Relaxed structures: Hf3ZrSe8

One point defect at a time was put into Hf3ZrSe8: Se vacancy (site 2 of 4); Hf vacancy (site 1 of 2); Hf vacancy (site 2 of 2). The perfect cell has 36 atoms. Its lattice was held, and the atoms relaxed.

Hf3ZrSe8 (P-3m1), relaxed in PBE+D3(BJ) (VASP):
{"group": "P-3m1", "cell": {"a": 3.722, "c": 24.27}, "sites": [["Hf", "1b", 0, 0, 0.5], ["Hf", "2c", 0, 0, 0.2497], ["Se", "2d", "1/3", "2/3", 0.1846], ["Se", "2d", "1/3", "2/3", 0.4348], ["Se", "2d", "1/3", "2/3", 0.6851], ["Se", "2d", "1/3", "2/3", 0.9338], ["Zr", "1a", 0, 0, 0]]}

A neutral Se vacancy (site 2 of 4) in Hf3ZrSe8 (P-3m1), 36-atom cell, spin-polarized, relaxed in PBE+D3(BJ) (VASP):
{"group": "P31m", "cell": {"a": 6.446, "c": 24.27}, "sites": [["Hf", "3c", 0, 0.6157, 0.7468], ["Hf", "3c", 0, 0.666, 0.4998], ["Hf", "3c", 0, 0.6667, 0.2499], ["Se", "1a", 0, 0, 0.0664], ["Se", "1a", 0, 0, 0.3152], ["Se", "1a", 0, 0, 0.5648], ["Se", "2b", "1/3", "2/3", 0.0666], ["Se", "2b", "1/3", "2/3", 0.3152], ["Se", "2b", "1/3", "2/3", 0.5656], ["Se", "2b", "1/3", "2/3", 0.8175], ["Se", "3c", 0, 0.302, 0.6856], ["Se", "3c", 0, 0.3328, 0.9338], ["Se", "3c", 0, 0.3332, 0.4349], ["Se", "3c", 0, 0.3333, 0.1848], ["Zr", "3c", 0, 0.6663, 0.0006]]}

A neutral Hf vacancy (site 1 of 2) in Hf3ZrSe8 (P-3m1), 36-atom cell, spin-polarized, relaxed in PBE+D3(BJ) (VASP):
{"group": "P31m", "cell": {"a": 6.446, "c": 24.27}, "sites": [["Hf", "1a", 0, 0, 0.2496], ["Hf", "1a", 0, 0, 0.5044], ["Hf", "2b", "1/3", "2/3", 0.2496], ["Hf", "2b", "1/3", "2/3", 0.5042], ["Hf", "2b", "1/3", "2/3", 0.7505], ["Se", "3c", 0, 0.3216, 0.8113], ["Se", "3c", 0, 0.3327, 0.062], ["Se", "3c", 0, 0.3333, 0.3149], ["Se", "3c", 0, 0.334, 0.5696], ["Se", "3c", 0, 0.6657, 0.9292], ["Se", "3c", 0, "2/3", 0.1842], ["Se", "3c", 0, 0.6671, 0.4389], ["Se", "3c", 0, 0.6793, 0.6901], ["Zr", "1a", 0, 0, 0.9954], ["Zr", "2b", "1/3", "2/3", 0.9957]]}

A neutral Hf vacancy (site 2 of 2) in Hf3ZrSe8 (P-3m1), 36-atom cell, spin-polarized, relaxed in PBE+D3(BJ) (VASP):
{"group": "P-31m", "cell": {"a": 6.446, "c": 24.27}, "sites": [["Hf", "2d", "1/3", "2/3", 0.5], ["Hf", "2e", 0, 0, 0.2542], ["Hf", "4h", "1/3", "2/3", 0.2539], ["Se", "6k", 0, 0.3206, 0.5605], ["Se", "6k", 0, 0.3329, 0.8114], ["Se", "6k", 0, 0.3333, 0.0664], ["Se", "6k", 0, 0.3341, 0.3194], ["Zr", "1a", 0, 0, 0], ["Zr", "2c", "1/3", "2/3", 0]]}
